Relaxed structures: Ta5Nb2

The outermost plane of Ta on both faces of a (101) film of Ta5Nb2 was replaced by Ti, V or W. The film has 21 atoms in its cell. They relaxed, at the in-plane lattice that an earlier step gave it.

A (101) film of Ta5Nb2, about 10 Å thick ({710} on the underlying cubic axes), relaxed in PBEsol:
21
Lattice="3.2762 0 0 -1.6381 11.5996 0 0 0 22.2685" pbc="T T F"
Ta 1.638 1.522 6.71
Nb 1.638 4.625 7.11
Ta 1.638 7.926 7.608
Ta 1.638 11.228 7.854
Ta 0 2.798 8.426
Nb 0 6.043 8.766
Ta 0 9.338 9.236
Ta 1.638 0.938 9.738
Nb 1.638 4.212 10.193
Ta 1.638 7.425 10.575
Ta 1.638 10.673 11.134
Ta 0 2.322 11.693
Nb 0 5.535 12.076
Ta 0 8.809 12.53
Ta 1.638 0.409 13.033
Nb 1.638 3.704 13.502
Ta 1.638 6.949 13.843
Ta 1.638 10.119 14.415
Ta 0 1.821 14.661
Nb 0 5.122 15.159
Ta 0 8.225 15.559

A (101) film of Ta5Nb2, about 10 Å thick ({710} on the underlying cubic axes), relaxed in r2SCAN:
21
Lattice="3.2762 0 0 -1.6381 11.5996 0 0 0 22.2685" pbc="T T F"
Ta 1.638 1.52 6.643
Nb 1.638 4.642 7.045
Ta 1.638 7.939 7.559
Ta 1.638 11.217 7.793
Ta 0 2.792 8.374
Nb 0 6.05 8.728
Ta 0 9.337 9.221
Ta 1.638 0.935 9.71
Nb 1.638 4.21 10.171
Ta 1.638 7.425 10.569
Ta 1.638 10.673 11.134
Ta 0 2.322 11.7
Nb 0 5.537 12.098
Ta 0 8.812 12.558
Ta 1.638 0.41 13.048
Nb 1.638 3.698 13.54
Ta 1.638 6.955 13.895
Ta 1.638 10.129 14.476
Ta 0 1.808 14.71
Nb 0 5.105 15.224
Ta 0 8.227 15.625

A (101) film of Ta5Nb2, about 10 Å thick ({710} on the underlying cubic axes), with Ti for the outermost Ta, relaxed in PBEsol:
21
Lattice="3.2762 0 0 -1.6381 11.5996 0 0 0 21.8503" pbc="T T F"
Ti 1.638 1.488 6.484
Nb 1.638 4.654 6.928
Ta 1.638 7.933 7.418
Ta 1.638 11.204 7.687
Ta 0 2.799 8.177
Nb 0 6.043 8.581
Ta 0 9.329 9.05
Ta 1.638 0.94 9.503
Nb 1.638 4.204 9.976
Ta 1.638 7.433 10.402
Ta 1.638 10.673 10.925
Ta 0 2.315 11.449
Nb 0 5.543 11.874
Ta 0 8.807 12.347
Ta 1.638 0.418 12.8
Nb 1.638 3.704 13.27
Ta 1.638 6.948 13.674
Ta 1.638 10.143 14.163
Ta 0 1.814 14.432
Nb 0 5.093 14.922
Ti 0 8.26 15.366

A (101) film of Ta5Nb2, about 10 Å thick ({710} on the underlying cubic axes), with Ti for the outermost Ta, relaxed in r2SCAN:
21
Lattice="3.2762 0 0 -1.6381 11.5996 0 0 0 21.8503" pbc="T T F"
Ti 1.638 1.472 6.4
Nb 1.638 4.658 6.862
Ta 1.638 7.953 7.373
Ta 1.638 11.177 7.613
Ta 0 2.793 8.118
Nb 0 6.047 8.545
Ta 0 9.323 9.043
Ta 1.638 0.93 9.467
Nb 1.638 4.199 9.95
Ta 1.638 7.429 10.405
Ta 1.638 10.673 10.925
Ta 0 2.319 11.445
Nb 0 5.548 11.9
Ta 0 8.817 12.384
Ta 1.638 0.424 12.807
Nb 1.638 3.7 13.305
Ta 1.638 6.955 13.732
Ta 1.638 10.17 14.238
Ta 0 1.794 14.478
Nb 0 5.089 14.988
Ti 0 8.275 15.45

A (101) film of Ta5Nb2, about 10 Å thick ({710} on the underlying cubic axes), with V for the outermost Ta, relaxed in PBEsol:
21
Lattice="3.2762 0 0 -1.6381 11.5996 0 0 0 21.8503" pbc="T T F"
V 1.638 1.465 6.669
Nb 1.638 4.652 6.917
Ta 1.638 7.909 7.393
Ta 1.638 11.268 7.662
Ta 0 2.768 8.185
Nb 0 6.032 8.572
Ta 0 9.337 9.016
Ta 1.638 0.943 9.56
Nb 1.638 4.199 9.977
Ta 1.638 7.425 10.371
Ta 1.638 10.673 10.925
Ta 0 2.322 11.479
Nb 0 5.548 11.873
Ta 0 8.804 12.29
Ta 1.638 0.41 12.834
Nb 1.638 3.715 13.278
Ta 1.638 6.979 13.665
Ta 1.638 10.079 14.188
Ta 0 1.838 14.457
Nb 0 5.095 14.933
V 0 8.282 15.182

A (101) film of Ta5Nb2, about 10 Å thick ({710} on the underlying cubic axes), with V for the outermost Ta, relaxed in r2SCAN:
21
Lattice="3.2762 0 0 -1.6381 11.5996 0 0 0 21.8503" pbc="T T F"
V 1.638 1.474 6.588
Nb 1.638 4.681 6.848
Ta 1.638 7.926 7.345
Ta 1.638 11.258 7.596
Ta 0 2.762 8.12
Nb 0 6.038 8.539
Ta 0 9.335 9.009
Ta 1.638 0.938 9.522
Nb 1.638 4.195 9.95
Ta 1.638 7.421 10.374
Ta 1.638 10.673 10.925
Ta 0 2.326 11.477
Nb 0 5.552 11.9
Ta 0 8.809 12.328
Ta 1.638 0.413 12.841
Nb 1.638 3.709 13.312
Ta 1.638 6.985 13.73
Ta 1.638 10.089 14.255
Ta 0 1.821 14.506
Nb 0 5.066 15.003
V 0 8.273 15.262

A (101) film of Ta5Nb2, about 10 Å thick ({710} on the underlying cubic axes), with W for the outermost Ta, relaxed in PBEsol:
21
Lattice="3.2762 0 0 -1.6381 11.5996 0 0 0 21.8503" pbc="T T F"
W 1.638 1.457 6.643
Nb 1.638 4.605 6.914
Ta 1.638 7.918 7.37
Ta 1.638 11.253 7.621
Ta 0 2.774 8.229
Nb 0 6.035 8.545
Ta 0 9.332 9.003
Ta 1.638 0.94 9.59
Nb 1.638 4.205 9.998
Ta 1.638 7.422 10.335
Ta 1.638 10.673 10.925
Ta 0 2.325 11.515
Nb 0 5.542 11.852
Ta 0 8.807 12.26
Ta 1.638 0.415 12.847
Nb 1.638 3.712 13.305
Ta 1.638 6.973 13.621
Ta 1.638 10.093 14.229
Ta 0 1.83 14.48
Nb 0 5.142 14.936
W 0 8.291 15.207

A (101) film of Ta5Nb2, about 10 Å thick ({710} on the underlying cubic axes), with W for the outermost Ta, relaxed in r2SCAN:
21
Lattice="3.2762 0 0 -1.6381 11.5996 0 0 0 21.8503" pbc="T T F"
W 1.638 1.452 6.567
Nb 1.638 4.644 6.852
Ta 1.638 7.934 7.329
Ta 1.638 11.254 7.562
Ta 0 2.769 8.16
Nb 0 6.046 8.514
Ta 0 9.338 8.992
Ta 1.638 0.945 9.557
Nb 1.638 4.203 9.968
Ta 1.638 7.424 10.339
Ta 1.638 10.673 10.925
Ta 0 2.323 11.512
Nb 0 5.544 11.882
Ta 0 8.803 12.293
Ta 1.638 0.41 12.859
Nb 1.638 3.701 13.336
Ta 1.638 6.978 13.69
Ta 1.638 10.093 14.288
Ta 0 1.814 14.521
Nb 0 5.103 14.998
W 0 8.295 15.283
